Relaxed structures: AgCuF6

In AgCuF6, one Cu atom in 4 was replaced by Zn or Au. All runs used one cell of 32 atoms, in which the atoms and the lattice relaxed.

AgCuF6 (R-3), spin-polarized, relaxed in r2SCAN:
{"group": "R-3", "cell": {"a": 5.027, "c": 13.689}, "sites": [["Ag", "3a", 0, 0, 0], ["Cu", "3b", 0, 0, 0.5], ["F", "18f", 0.0181, 0.3747, 0.246]]}

AgCuF6 (R-3), spin-polarized, relaxed in r2SCAN+rVV10:
{"group": "R-3", "cell": {"a": 4.91, "c": 13.726}, "sites": [["Ag", "3a", 0, 0, 0], ["Cu", "3b", 0, 0, 0.5], ["F", "18f", 0.0074, 0.6928, 0.5793]]}

AgCuF6 (R-3), spin-polarized, relaxed in HSE06:
{"group": "R-3", "cell": {"a": 5.15, "c": 13.564}, "sites": [["Ag", "3a", 0, 0, 0], ["Cu", "3b", 0, 0, 0.5], ["F", "18f", 0.0169, 0.3918, 0.2463]]}

AgCuF6 (R-3), spin-polarized, relaxed in PBE0-1/3:
{"group": "R-3", "cell": {"a": 5.121, "c": 13.492}, "sites": [["Ag", "3a", 0, 0, 0], ["Cu", "3b", 0, 0, 0.5], ["F", "18f", 0.0169, 0.3926, 0.2463]]}

Zn substituting for Cu in AgCuF6 (R-3), 1 in 4, spin-polarized, relaxed in r2SCAN:
{"group": "R-3", "cell": {"a": 10.083, "c": 13.712}, "sites": [["Ag", "3a", 0, 0, 0], ["Ag", "9e", 0, 0.5, 0], ["Cu", "9d", 0, 0.5, 0.5], ["F", "18f", 0.0073, 0.6872, 0.7549], ["F", "18f", 0.0089, 0.1877, 0.7537], ["F", "18f", 0.0129, 0.1647, 0.4174], ["F", "18f", 0.0225, 0.8467, 0.9129], ["Zn", "3b", 0, 0, 0.5]]}

Zn substituting for Cu in AgCuF6 (R-3), 1 in 4, spin-polarized, relaxed in PBEsol:
{"group": "R-3", "cell": {"a": 10.511, "c": 13.558}, "sites": [["Ag", "3a", 0, 0, 0], ["Ag", "9e", 0, 0.5, 0], ["Cu", "9d", 0, 0.5, 0.5], ["F", "18f", 0.0054, 0.7041, 0.7555], ["F", "18f", 0.0082, 0.2054, 0.7521], ["F", "18f", 0.0285, 0.166, 0.4168], ["F", "18f", 0.0398, 0.8655, 0.9134], ["Zn", "3b", 0, 0, 0.5]]}

Zn substituting for Cu in AgCuF6 (R-3), 1 in 4, spin-polarized, relaxed in r2SCAN+rVV10:
{"group": "R-3", "cell": {"a": 9.833, "c": 13.765}, "sites": [["Ag", "3a", 0, 0, 0], ["Ag", "9e", 0, 0.5, 0], ["Cu", "9d", 0, 0.5, 0.5], ["F", "18f", 0.005, 0.6587, 0.4214], ["F", "18f", 0.0051, 0.1641, 0.4171], ["F", "18f", 0.0088, 0.1799, 0.7541], ["F", "18f", 0.0147, 0.8387, 0.9127], ["Zn", "3b", 0, 0, 0.5]]}

Zn substituting for Cu in AgCuF6 (R-3), 1 in 4, spin-polarized, relaxed in HSE06:
{"group": "R-3", "cell": {"a": 10.379, "c": 13.585}, "sites": [["Ag", "3a", 0, 0, 0], ["Ag", "9e", 0, 0.5, 0], ["Cu", "9d", 0, 0.5, 0.5], ["F", "18f", 0.0058, 0.6974, 0.7551], ["F", "18f", 0.0088, 0.1987, 0.7526], ["F", "18f", 0.0241, 0.1663, 0.4163], ["F", "18f", 0.0336, 0.8584, 0.9133], ["Zn", "3b", 0, 0, 0.5]]}

Zn substituting for Cu in AgCuF6 (R-3), 1 in 4, spin-polarized, relaxed in PBE0-1/3:
{"group": "R-3", "cell": {"a": 10.312, "c": 13.529}, "sites": [["Ag", "3a", 0, 0, 0], ["Ag", "9e", 0, 0.5, 0], ["Cu", "9d", 0, 0.5, 0.5], ["F", "18f", 0.0062, 0.6976, 0.7551], ["F", "18f", 0.0088, 0.1987, 0.7529], ["F", "18f", 0.0239, 0.1659, 0.4162], ["F", "18f", 0.0337, 0.8583, 0.9132], ["Zn", "3b", 0, 0, 0.5]]}

Au substituting for Cu in AgCuF6 (R-3), 1 in 4, spin-polarized, relaxed in r2SCAN:
{"group": "R-3", "cell": {"a": 10.272, "c": 13.733}, "sites": [["Ag", "3a", 0, 0, 0], ["Ag", "9e", 0, 0.5, 0], ["Au", "3b", 0, 0, 0.5], ["Cu", "9d", 0, 0.5, 0.5], ["F", "18f", 0.0014, 0.8045, 0.2426], ["F", "18f", 0.008, 0.6996, 0.7495], ["F", "18f", 0.0293, 0.8541, 0.9122], ["F", "18f", 0.0505, 0.8797, 0.5797]]}

Au substituting for Cu in AgCuF6 (R-3), 1 in 4, spin-polarized, relaxed in PBEsol:
{"group": "R-3", "cell": {"a": 10.443, "c": 13.72}, "sites": [["Ag", "3a", 0, 0, 0], ["Ag", "9e", 0, 0.5, 0], ["Au", "3b", 0, 0, 0.5], ["Cu", "9d", 0, 0.5, 0.5], ["F", "18f", 0.0002, 0.203, 0.7548], ["F", "18f", 0.0028, 0.7025, 0.7522], ["F", "18f", 0.0399, 0.8654, 0.9131], ["F", "18f", 0.0426, 0.8765, 0.5802]]}

Au substituting for Cu in AgCuF6 (R-3), 1 in 4, spin-polarized, relaxed in r2SCAN+rVV10:
{"group": "R-3", "cell": {"a": 10.082, "c": 13.716}, "sites": [["Ag", "3a", 0, 0, 0], ["Ag", "9e", 0, 0.5, 0], ["Au", "3b", 0, 0, 0.5], ["Cu", "9d", 0, 0.5, 0.5], ["F", "18f", 0.0013, 0.812, 0.2425], ["F", "18f", 0.0096, 0.6941, 0.7491], ["F", "18f", 0.0216, 0.8461, 0.9121], ["F", "18f", 0.0524, 0.8778, 0.5793]]}
